Relaxed structures: Co3Pt2Ni3

The amount of Zn in Co3Pt2Ni3 was varied, by putting it in place of one Co atom (next to 4 Co, 4 Ni and 4 Pt) in cells of 32 and 16 atoms. In each cell the atoms and the lattice relaxed.

Co3Pt2Ni3 (P4mm), spin-polarized, relaxed in r2SCAN (VASP):
{"group": "P4mm", "cell": {"a": 3.637, "c": 7.257}, "sites": [["Co", "1b", 0.5, 0.5, 0.0119], ["Co", "2c", 0, 0.5, 0.2477], ["Ni", "1b", 0.5, 0.5, 0.496], ["Ni", "2c", 0, 0.5, 0.7504], ["Pt", "1a", 0, 0, 0.5004], ["Pt", "1a", 0, 0, 0.9953]]}

Zn substituting for Co (next to 4 Co, 4 Ni and 4 Pt) in Co3Pt2Ni3 (P4mm), 8.33% Zn, spin-polarized, relaxed in r2SCAN (VASP):
{"group": "I4mm", "cell": {"a": 7.265, "c": 14.632}, "sites": [["Co", "2a", 0, 0, 0.7572], ["Co", "4b", 0, 0.5, 0.2551], ["Co", "8d", 0, 0.2517, 0.8749], ["Co", "8d", 0, 0.2574, 0.3758], ["Ni", "2a", 0, 0, 0.4973], ["Ni", "2a", 0, 0, 0.9992], ["Ni", "4b", 0, 0.5, 0.4978], ["Ni", "8d", 0, 0.2489, 0.6252], ["Ni", "8d", 0, 0.2556, 0.1239], ["Pt", "8c", 0.249, 0.249, 0.7483], ["Pt", "8c", 0.2497, 0.2497, 0.5007], ["Zn", "2a", 0, 0, 0.2453]]}

Zn substituting for Co (next to 4 Co, 4 Ni and 4 Pt) in Co3Pt2Ni3 (P4mm), 8.33% Zn, spin-polarized, relaxed in PBEsol (VASP):
{"group": "I4mm", "cell": {"a": 7.208, "c": 14.468}, "sites": [["Co", "2a", 0, 0, 0.7551], ["Co", "4b", 0, 0.5, 0.2527], ["Co", "8d", 0, 0.251, 0.875], ["Co", "8d", 0, 0.2573, 0.3761], ["Ni", "2a", 0, 0, 0.4967], ["Ni", "2a", 0, 0, 0.9989], ["Ni", "4b", 0, 0.5, 0.4974], ["Ni", "8d", 0, 0.2495, 0.625], ["Ni", "8d", 0, 0.255, 0.1246], ["Pt", "8c", 0.2478, 0.2478, 0.7499], ["Pt", "8c", 0.25, 0.25, 0.9997], ["Zn", "2a", 0, 0, 0.2478]]}

Zn substituting for Co (next to 4 Co, 4 Ni and 4 Pt) in Co3Pt2Ni3 (P4mm), 16.7% Zn, spin-polarized, relaxed in r2SCAN (VASP):
{"group": "I4mm", "cell": {"a": 5.149, "c": 14.655}, "sites": [["Co", "2a", 0, 0, 0.5056], ["Co", "8c", 0.2392, 0.2392, 0.6268], ["Ni", "2a", 0, 0, 0.2451], ["Ni", "2a", 0, 0, 0.7499], ["Ni", "8c", 0.2437, 0.2437, 0.3741], ["Pt", "4b", 0, 0.5, 0.2509], ["Pt", "4b", 0, 0.5, 0.4992], ["Zn", "2a", 0, 0, 0.9959]]}

Zn substituting for Co (next to 4 Co, 4 Ni and 4 Pt) in Co3Pt2Ni3 (P4mm), 16.7% Zn, spin-polarized, relaxed in PBEsol (VASP):
{"group": "I4mm", "cell": {"a": 5.116, "c": 14.469}, "sites": [["Co", "2a", 0, 0, 0.5033], ["Co", "8c", 0.2401, 0.2401, 0.6268], ["Ni", "2a", 0, 0, 0.245], ["Ni", "2a", 0, 0, 0.7495], ["Ni", "8c", 0.2444, 0.2444, 0.3741], ["Pt", "4b", 0, 0.5, 0.0004], ["Pt", "4b", 0, 0.5, 0.25], ["Zn", "2a", 0, 0, 0.9979]]}
